Magnetic moments of Rb2CuV2O7 (Cc)

The starting structure is that of Cs2CuP2O7 (Cc), with P replaced by V, and Cs replaced by Rb.

Method
VASP relaxed the atoms and the lattice in PBE+U, with PBE PAW potentials (O, V_pv, Cu, Rb_sv), a 520 eV cutoff, Gaussian smearing of 0.05 eV, U = 3.25 eV on V d and 4×4×3 k-points along the computed cell's own vectors. r2SCAN was run once at that geometry, with no U, from the same starting spins. The spins are collinear and spin–orbit coupling is left out, so no moment has an orbital part. An atom's moment is the part within a sphere round it, so the atoms' moments needn't add up to the cell's. In a test, a search of spin orders like the one below ended with antiparallel spins for three in four known antiferromagnets, and with parallel ones for seven in eight ferromagnets.

Computing times, on virtual CPUs of a shared Intel Xeon server
Method | k-points | Work | Runs | Total CPU time
PBE+U (VASP) | 4×4×3 | 1 cell of 24 atoms, relaxed | 5 | 4.7 h
r2SCAN (VASP) | 4×4×3 | 1 cell of 24 atoms, fixed geometry | 1 | 3 h
A total includes any relaxation, mostly from another method's geometry, and further runs for band edges, spin states, other properties or references, whose cells and meshes can differ.

The PBE+U formation energy is against the pure elements, each relaxed by the same method but with no U on V. It includes the fitted corrections of Wang et al. (2021) that the Materials Project uses: −0.687 eV for each O and −1.700 eV for each V. In a test on known compounds, such values lay typically 0.05 eV per atom from measured enthalpies, and over 0.18 in one case of ten. It doesn't show whether the crystal is stable against other compounds.

Structure
The crystal is monoclinic (Cc). Its 24-atom cell in POSCAR format:
Rb2CuV2O7
1.0
3.5417 -7.3237 -0.0244
3.5417 7.3237 -0.0244
-3.5979 0 9.4862
O V Cu Rb
14 4 2 4
Direct
0.704 0.8348 0.4004
0.8348 0.704 0.9004
0.9955 0.7504 0.3973
0.7504 0.9955 0.8973
0.3922 0.7935 0.0216
0.7935 0.3922 0.5216
0.9749 0.014 0.1534
0.014 0.9749 0.6534
0.1979 0.1589 0.9454
0.1589 0.1979 0.4454
0.5236 0.1548 0.923
0.1548 0.5236 0.423
0.7985 0.2256 0.1714
0.2256 0.7985 0.6714
0.6064 0.033 0.0049
0.033 0.6064 0.5049
0.9488 0.9682 0.9751
0.9682 0.9488 0.4751
0.0192 0.2394 0.2953
0.2394 0.0192 0.7953
0.6305 0.5341 0.1249
0.5341 0.6305 0.6249
0.4331 0.9421 0.3224
0.9421 0.4331 0.8224

Spin moments in μB, in the same order of atoms:
PBE+U: 0.02 −0.02 0.00 0.00 −0.02 0.02 0.05 −0.05 −0.08 0.08 −0.08 0.08 0.05 −0.05 0.04 −0.04 0.04 −0.04 0.55 −0.55 0.00 0.00 0.00 0.00
r2SCAN: 0.02 −0.02 0.00 0.00 −0.02 0.02 0.05 −0.05 −0.07 0.07 −0.07 0.07 0.05 −0.05 0.03 −0.03 0.03 −0.03 0.62 −0.62 0.00 0.00 0.00 0.00

Results
Property | Method and value
Net spin moment of the 24-atom cell | PBE+U gives 0.00 μB, r2SCAN gives 0.00 μB
Formation energy | PBE+U gives −2.143 eV/atom
Volume | PBE+U gives 20.45 Å³ per atom

In PBE+U the state given has antiparallel spins that cancel, and a gap at the computed k-points. Its spins started with sizes of 1 μB on Cu. The crystal was first relaxed from a start with parallel spins, and one other pattern of signs was then tried at that geometry. That lay 3 meV per atom of Cu below the first state, so it was relaxed in its turn and is the one given. The first had parallel spins, with a net moment of 2.00 μB for this cell. So small a difference leaves the true order open. The relaxation kept the symmetry of the atoms and their starting spins. Any distortions of under 0.02 Å were then averaged out.